Computed properties of Ba2Ag4In3Ga (P-4m2)

This crystal was built from Ba2Pt4In3Ga (P-4m2) by replacing Pt by Ag.

Structure relaxed by PBEsol in the program VASP. Relaxed separately: the machine-learned potential PET-OMat-S.

Computing times, on virtual CPUs of a shared Intel Xeon server
Method | k-points | One run
PBEsol (VASP) | 7×7×3 | 2.2 min on 2 CPUs
PET-OMat-S | n/a | under 1 s on 1 CPU
One run is the wall time to compute the 10-atom cell from scratch, at fixed geometry with those k-points, plus any analysis of its bands, orbitals and charges, which differs between methods.

In a related crystal, the density of states at E_F still moved on a denser k-mesh. The density of states is a broadened average over interpolated bands, and can be 20% or more from the value at the Fermi level itself.

{"space_group": "P-4m2 (No. 115)", "abc_angstrom": [4.735, 4.735, 11.252], "angles": [90, 90, 90], "sites": [["Ga", "1d", 0, 0, 0.5], ["In", "1c", 0.5, 0.5, 0.5], ["In", "2g", 0.5, 0, 0.1271], ["Ba", "2g", 0, 0.5, 0.254], ["Ag", "1a", 0, 0, 0], ["Ag", "1b", 0.5, 0.5, 0], ["Ag", "2g", 0.5, 0, 0.3741]]}

At 0 K, PET-OMat-S finds it unstable, with imaginary vibration at the zone centre (down to 31i cm⁻¹).

Property | Method and value
Formation energy (eV/atom) | PBEsol gives −0.289, PET-OMat-S gives −0.279
Volume per atom (Å³) | PBEsol gives 25.22, PET-OMat-S gives 27.27
Density of states at E_F (states/eV per atom) | PBEsol gives 0.68

It has no band gap in PBEsol.